Relaxed structures: RbKAuBi

In RbKAuBi, every K atom was replaced by Na or Cs. Each began in the structure of RbKAuBi, and the atoms and the lattice relaxed within its symmetry.

RbKAuBi (Ama2), relaxed in PBEsol (our DFT code):
{"group": "Ama2", "cell": {"a": 6.769, "b": 7.87, "c": 10.917}, "sites": [["Au", "4a", 0, 0, 0.3212], ["Bi", "4b", 0.25, 0.2278, 0.8312], ["K", "4b", 0.25, 0.3173, 0.1621], ["Rb", "4b", 0.25, 0.3168, 0.4996]]}

RbKAuBi (Ama2), relaxed in LDA (Quantum ESPRESSO):
{"group": "Ama2", "cell": {"a": 6.559, "b": 7.759, "c": 10.658}, "sites": [["Au", "4a", 0, 0, 0.3203], ["Bi", "4b", 0.25, 0.2221, 0.8314], ["K", "4b", 0.25, 0.3169, 0.1623], ["Rb", "4b", 0.25, 0.3168, 0.5002]]}

RbKAuBi (Ama2), relaxed in r2SCAN+D3(BJ)-ATM (our DFT code):
{"group": "Ama2", "cell": {"a": 6.812, "b": 7.9, "c": 10.864}, "sites": [["Au", "4a", 0, 0, 0.3206], ["Bi", "4b", 0.25, 0.228, 0.8316], ["K", "4b", 0.25, 0.3185, 0.1628], ["Rb", "4b", 0.25, 0.3176, 0.4993]]}

RbKAuBi (Ama2), relaxed in mBEEF (VASP):
{"group": "Ama2", "cell": {"a": 7.242, "b": 7.758, "c": 11.115}, "sites": [["Au", "4a", 0, 0, 0.3207], ["Bi", "4b", 0.25, 0.2407, 0.8315], ["K", "4b", 0.25, 0.3131, 0.1635], ["Rb", "4b", 0.25, 0.3122, 0.4985]]}

RbKAuBi (Ama2), relaxed in HSE06 (our DFT code):
{"group": "Ama2", "cell": {"a": 6.945, "b": 7.997, "c": 11.048}, "sites": [["Au", "4a", 0, 0, 0.3219], ["Bi", "4b", 0.25, 0.2346, 0.8313], ["K", "4b", 0.25, 0.3225, 0.1619], ["Rb", "4b", 0.25, 0.3215, 0.4991]]}

RbNaAuBi (Ama2), relaxed in PBEsol (our DFT code):
{"group": "Ama2", "cell": {"a": 6.49, "b": 7.625, "c": 10.588}, "sites": [["Au", "4a", 0, 0, 0.3031], ["Bi", "4b", 0.25, 0.2146, 0.8358], ["Na", "4b", 0.25, 0.3088, 0.1695], ["Rb", "4b", 0.25, 0.3048, 0.5058]]}

RbNaAuBi (Ama2), relaxed in r2SCAN+D3(BJ)-ATM (our DFT code):
{"group": "Ama2", "cell": {"a": 6.627, "b": 7.584, "c": 10.493}, "sites": [["Au", "4a", 0, 0, 0.3025], ["Bi", "4b", 0.25, 0.2156, 0.8381], ["Na", "4b", 0.25, 0.3074, 0.1685], ["Rb", "4b", 0.25, 0.3017, 0.505]]}

RbNaAuBi (Ama2), relaxed in HSE06 (our DFT code):
{"group": "Ama2", "cell": {"a": 6.687, "b": 7.738, "c": 10.627}, "sites": [["Au", "4a", 0, 0, 0.3061], ["Bi", "4b", 0.25, 0.2219, 0.8373], ["Na", "4b", 0.25, 0.314, 0.1664], ["Rb", "4b", 0.25, 0.3098, 0.5045]]}

RbCsAuBi (Ama2), relaxed in PBEsol (our DFT code):
{"group": "Ama2", "cell": {"a": 7.147, "b": 7.908, "c": 11.439}, "sites": [["Au", "4a", 0, 0, 0.3363], ["Bi", "4b", 0.25, 0.2396, 0.8245], ["Cs", "4b", 0.25, 0.311, 0.1607], ["Rb", "4b", 0.25, 0.3114, 0.4926]]}

RbCsAuBi (Ama2), relaxed in LDA (Quantum ESPRESSO):
{"group": "Ama2", "cell": {"a": 6.938, "b": 7.788, "c": 11.181}, "sites": [["Au", "4a", 0, 0, 0.3374], ["Bi", "4b", 0.25, 0.2337, 0.8243], ["Cs", "4b", 0.25, 0.3108, 0.16], ["Rb", "4b", 0.25, 0.311, 0.4926]]}

RbCsAuBi (Ama2), relaxed in r2SCAN+D3(BJ)-ATM (our DFT code):
{"group": "Ama2", "cell": {"a": 7.194, "b": 7.966, "c": 11.465}, "sites": [["Au", "4a", 0, 0, 0.3376], ["Bi", "4b", 0.25, 0.2406, 0.8245], ["Cs", "4b", 0.25, 0.3125, 0.1601], ["Rb", "4b", 0.25, 0.3134, 0.492]]}

RbCsAuBi (Ama2), relaxed in mBEEF (VASP):
{"group": "Ama2", "cell": {"a": 7.67, "b": 7.87, "c": 11.718}, "sites": [["Au", "4a", 0, 0, 0.337], ["Bi", "4b", 0.25, 0.257, 0.8247], ["Cs", "4b", 0.25, 0.3099, 0.1609], ["Rb", "4b", 0.25, 0.3099, 0.4916]]}

RbCsAuBi (Ama2), relaxed in HSE06 (our DFT code):
{"group": "Ama2", "cell": {"a": 7.336, "b": 8.07, "c": 11.618}, "sites": [["Au", "4a", 0, 0, 0.336], ["Bi", "4b", 0.25, 0.2475, 0.8248], ["Cs", "4b", 0.25, 0.3166, 0.1607], ["Rb", "4b", 0.25, 0.3171, 0.4928]]}
